Relaxed structures: Sc3SnN2

One point defect at a time was put into Sc3SnN2: Sc-on-Sn antisite; Sn interstitial. The perfect cell has 36 atoms. Its lattice was held, and the atoms relaxed.

Sc3SnN2 (P63/mmc), relaxed in r2SCAN+SOC:
{"group": "P6_3/mmc", "cell": {"a": 3.257, "c": 19.573}, "sites": [["N", "4f", "1/3", "2/3", 0.5681], ["Sc", "2a", 0, 0, 0], ["Sc", "4f", "1/3", "2/3", 0.1256], ["Sn", "2b", 0, 0, 0.25]]}

A neutral Sc-on-Sn antisite in Sc3SnN2 (P63/mmc), 36-atom cell, relaxed in r2SCAN:
{"group": "P-62m", "cell": {"a": 5.642, "c": 19.581}, "sites": [["N", "6i", 0, 0.3326, 0.3208], ["N", "6i", 0, 0.6652, 0.1862], ["Sc", "1a", 0, 0, 0], ["Sc", "2e", 0, 0, 0.2527], ["Sc", "4h", "1/3", "2/3", 0.2525], ["Sc", "6i", 0, 0.3347, 0.1274], ["Sc", "6i", 0, 0.6664, 0.3774], ["Sn", "1b", 0, 0, 0.5], ["Sn", "2c", "1/3", "2/3", 0], ["Sn", "2d", "1/3", "2/3", 0.5]]}

A neutral Sc-on-Sn antisite in Sc3SnN2 (P63/mmc), 36-atom cell, relaxed in PBEsol:
{"group": "P-62m", "cell": {"a": 5.591, "c": 19.488}, "sites": [["N", "6i", 0, 0.3341, 0.315], ["N", "6i", 0, 0.6672, 0.1802], ["Sc", "1b", 0, 0, 0.5], ["Sc", "2e", 0, 0, 0.2483], ["Sc", "4h", "1/3", "2/3", 0.2484], ["Sc", "6i", 0, 0.3335, 0.1238], ["Sc", "6i", 0, 0.6634, 0.3732], ["Sn", "1a", 0, 0, 0], ["Sn", "2c", "1/3", "2/3", 0], ["Sn", "2d", "1/3", "2/3", 0.5]]}

A neutral Sc-on-Sn antisite in Sc3SnN2 (P63/mmc), 36-atom cell, relaxed in r2SCAN+SOC:
{"group": "P-62m", "cell": {"a": 5.642, "c": 19.573}, "sites": [["N", "6i", 0, 0.3326, 0.3208], ["N", "6i", 0, 0.6652, 0.1862], ["Sc", "1a", 0, 0, 0], ["Sc", "2e", 0, 0, 0.2527], ["Sc", "4h", "1/3", "2/3", 0.2524], ["Sc", "6i", 0, 0.3347, 0.1274], ["Sc", "6i", 0, 0.6664, 0.3775], ["Sn", "1b", 0, 0, 0.5], ["Sn", "2c", "1/3", "2/3", 0], ["Sn", "2d", "1/3", "2/3", 0.5]]}

A neutral Sn interstitial in Sc3SnN2 (P63/mmc), 36-atom cell, relaxed in r2SCAN:
{"group": "P-62m", "cell": {"a": 5.642, "c": 19.581}, "sites": [["N", "2e", 0, 0, 0.3103], ["N", "4h", "1/3", "2/3", 0.3135], ["N", "6i", 0, 0.3335, 0.1781], ["Sc", "2e", 0, 0, 0.1213], ["Sc", "4h", "1/3", "2/3", 0.1211], ["Sc", "6i", 0, 0.3239, 0.3681], ["Sc", "6i", 0, 0.6646, 0.2447], ["Sn", "1b", 0, 0, 0.5], ["Sn", "3f", 0, 0.6678, 0], ["Sn", "3g", 0, 0.5337, 0.5]]}

A neutral Sn interstitial in Sc3SnN2 (P63/mmc), 36-atom cell, relaxed in PBEsol:
{"group": "P-62m", "cell": {"a": 5.591, "c": 19.488}, "sites": [["N", "2e", 0, 0, 0.1897], ["N", "4h", "1/3", "2/3", 0.1866], ["N", "6i", 0, 0.6666, 0.3218], ["Sc", "2e", 0, 0, 0.3782], ["Sc", "4h", "1/3", "2/3", 0.3784], ["Sc", "6i", 0, 0.3354, 0.2552], ["Sc", "6i", 0, 0.6759, 0.1321], ["Sn", "1a", 0, 0, 0], ["Sn", "3f", 0, 0.4678, 0], ["Sn", "3g", 0, 0.3323, 0.5]]}

A neutral Sn interstitial in Sc3SnN2 (P63/mmc), 36-atom cell, relaxed in r2SCAN+SOC:
{"group": "P-62m", "cell": {"a": 5.642, "c": 19.573}, "sites": [["N", "2e", 0, 0, 0.3103], ["N", "4h", "1/3", "2/3", 0.3135], ["N", "6i", 0, 0.3334, 0.1781], ["Sc", "2e", 0, 0, 0.1213], ["Sc", "4h", "1/3", "2/3", 0.1211], ["Sc", "6i", 0, 0.324, 0.3682], ["Sc", "6i", 0, 0.6646, 0.2447], ["Sn", "1b", 0, 0, 0.5], ["Sn", "3f", 0, 0.6678, 0], ["Sn", "3g", 0, 0.5341, 0.5]]}
